Trigonal Cd5Se4Te from first principles

This crystal was built from Pb5Se4Te (R-3m; itself made from PbSe by substitution) by replacing Pb by Cd.

We optimised the atoms and lattice with plane-wave r2SCAN in our DFT code, keeping the symmetry. For comparison we relaxed it with PBEsol (our DFT code) and the machine-learned potential PET-MAD-S 1.6.

Computing times, on virtual CPUs of a shared AMD EPYC server
Method | k-points | One run
r2SCAN (our DFT code) | 9×9×9 | 2 min on 2 CPUs
PBEsol (our DFT code) | 9×9×9 | 1.9 min on 1 CPU
mTASK (VASP) | 9×9×9 | not given
HISS (our DFT code) | 9×9×9 | 83 s on 16 CPUs
HSE06 (our DFT code) | 9×9×9 | 78 s on 16 CPUs
PET-MAD-S 1.6 | n/a | under 1 s on 1 CPU
One run is the wall time to compute the 10-atom cell from scratch, at fixed geometry with those k-points, plus any analysis of its bands, orbitals and charges, which differs between methods.

A machine-learned potential finds that this structure, once disturbed, distorts and gains at least 37 meV per atom. The density of states is a broadened average over interpolated bands, and can be 20% or more from the value at the Fermi level itself.

The crystal is trigonal (R-3m). Its primitive cell in POSCAR format:
Cd5Se4Te
1.0
-2.033 3.5213 0
2.033 3.5213 0
-2.033 -1.1738 -16.7402
Se Te Cd
4 1 5
Direct
0.0973 0.8053 0.708
0.6991 0.6018 0.9027
0.3009 0.3982 0.0973
0.9027 0.1947 0.292
0.5 0 0.5
0.7958 0.4083 0.6125
0.3978 0.2044 0.8065
0 0 0
0.6022 0.7956 0.1935
0.2042 0.5917 0.3875

Formation energy (eV/atom): r2SCAN gives −0.597, PBEsol gives −0.428, PET-MAD-S 1.6 gives −0.601
Volume per atom (Å³): r2SCAN gives 23.97, PBEsol gives 23.20, PET-MAD-S 1.6 gives 23.94
Bulk modulus (GPa): PET-MAD-S 1.6 gives 61
Density of states at E_F (states/eV per atom): r2SCAN gives 0.12, PBEsol gives 0.21
Highest phonon at Γ (cm⁻¹): r2SCAN gives 166, PBEsol gives 161, PET-MAD-S 1.6 gives 162

It has no band gap in r2SCAN. It has none in HISS or HSE06 either.

At 0 K, r2SCAN finds no imaginary vibration at the zone centre.